Tetragonal CdInTeSe from first principles

CdInTeSe was modelled from CdInTeS (P4/mmm; itself made from InTe by substitution) by replacing S by Se.

PBEsol: plane-wave DFT (VASP), gave the structure
MACE-MPA-0: machine-learned potential, relaxed for itself

Computing times, on virtual CPUs of a shared server
Method | k-points | One run
PBEsol (VASP) | 9×9×6 | 62 s on 1 CPU
MACE-MPA-0 | n/a | under 1 s on 1 CPU
One run is the wall time to compute the 4-atom cell from scratch, at fixed geometry with those k-points, plus any analysis of its bands, orbitals and charges, which differs between methods.

A machine-learned potential finds that this structure, once disturbed, distorts and gains at least 15 meV per atom. The density of states is a broadened average over interpolated bands, and can be 20% or more from the value at the Fermi level itself. The Fermi velocity is from interpolated bands, which at times puts it 10 to 20% too low.

Formation energy (eV/atom): PBEsol gives −0.354, MACE-MPA-0 gives −0.378
Volume per atom (Å³): PBEsol gives 25.75, MACE-MPA-0 gives 27.49
Bulk modulus (GPa): MACE-MPA-0 gives 47
Density of states at E_F (states/eV per atom): PBEsol gives 0.22
Mean Fermi velocity (10⁵ m/s): PBEsol gives 11.5

It has no band gap in PBEsol.

At 0 K, MACE-MPA-0 finds it unstable, with imaginary vibration at the zone centre (down to 40i cm⁻¹).

{"space_group": "P4/mmm (No. 123)", "abc_angstrom": [4.195, 4.195, 5.853], "angles": [90, 90, 90], "sites": [["Se", "1b", 0, 0, 0.5], ["Cd", "1d", 0.5, 0.5, 0.5], ["In", "1a", 0, 0, 0], ["Te", "1c", 0.5, 0.5, 0]]}